RbLaTl2Br6 (R3)

The starting structure is a calculated one from the Alexandria database (agm004955412).

Method
Structure relaxed by HSE06 in our DFT code. Relaxed separately: the machine-learned potential SevenNet-l3i5, PBEsol (VASP) and rVV10 (our DFT code).

Computing times, on virtual CPUs of a shared AMD EPYC server
Method | k-points | One run
HSE06 (our DFT code) | 4×4×4 | 85 s on 4 CPUs
HSE06 (VASP) | 2×2×2 | not given
PBEsol (VASP) | 4×4×4 | not given
r2SCAN (our DFT code) | 4×4×4 | 59 s on 1 CPU
rVV10 (our DFT code) | 4×4×4 | 19 s on 1 CPU
SCAN+rVV10 (VASP) | 4×4×4 | not given
r2SCAN+SOC (VASP) | 4×4×4 | not given
r2SCAN+rVV10 (our DFT code) | 4×4×4 | 50 s on 1 CPU
CAM-B3LYP (our DFT code) | 2×2×2 | 73 s on 1 CPU
SevenNet-l3i5 | n/a | under 1 s on 1 CPU
One run is the wall time to compute the 10-atom cell from scratch, at fixed geometry with those k-points, plus any analysis of its bands, orbitals and charges, which differs between methods. Semilocal runs correct the energies, forces and stresses of HSE06 (VASP) and CAM-B3LYP (our DFT code) for a coarse k-mesh, and a single run's time leaves them out.

The formation energy's elemental references include the Br2 molecule.

Structure
The crystal is trigonal (R3). Its primitive cell in POSCAR format:
RbLaTl2Br6
1.0
4.1674 2.4061 7.2109
-4.1674 2.4061 7.2109
0 -4.8121 7.2109
Br Rb La Tl
6 1 1 2
Direct
0.6026 0.2389 0.8402
0.2389 0.8402 0.6026
0.8402 0.6026 0.2389
0.1298 0.4023 0.6753
0.4023 0.6753 0.1298
0.6753 0.1298 0.4023
0.0004 0.0004 0.0004
0.4908 0.4908 0.4908
0.7955 0.7955 0.7955
0.2881 0.2881 0.2881

Rb has 6 Br at 3.40 to 3.53 Å; La has 6 Br at 2.94 to 2.97 Å; Tl has 6 Br at 3.32 to 3.44 Å.

Properties
Property | HSE06 | SevenNet-l3i5 | PBEsol | rVV10
Formation energy (eV/atom) | −1.707 | −1.624 | −1.587 | −1.717
Mean static permittivity | n/a | n/a | 8.6 | n/a
Bulk modulus (GPa) | n/a | 13 | 13 | 12
Mean electronic permittivity | n/a | n/a | 3.49 | n/a
Shear modulus (GPa) | n/a | 3 | 3 | 2

Local-orbital PBEsol+D3 in the program SIESTA has no result, as it relaxes the crystal to another structure.

Stability
At 0 K, PBEsol finds no imaginary vibration at the zone centre.